Relaxed structures: Fe3Pd3Ni2

In Fe3Pd3Ni2, every Ni atom was replaced by Mn, Co or Pt. Each began in the structure of Fe3Pd3Ni2, and the atoms and the lattice relaxed within its symmetry.

Fe3Pd3Pt2 (Pmmm), held on the lattice of Fe3Pd3Ni2, spin-polarized, relaxed in PBEsol (VASP):
{"group": "Pmmm", "cell": {"a": 3.608, "b": 3.707, "c": 7.469}, "sites": [["Fe", "1a", 0, 0, 0], ["Fe", "1c", 0, 0, 0.5], ["Fe", "1f", 0.5, 0.5, 0], ["Pd", "1h", 0.5, 0.5, 0.5], ["Pd", "2s", 0.5, 0, 0.2434], ["Pt", "2r", 0, 0.5, 0.2392]]}
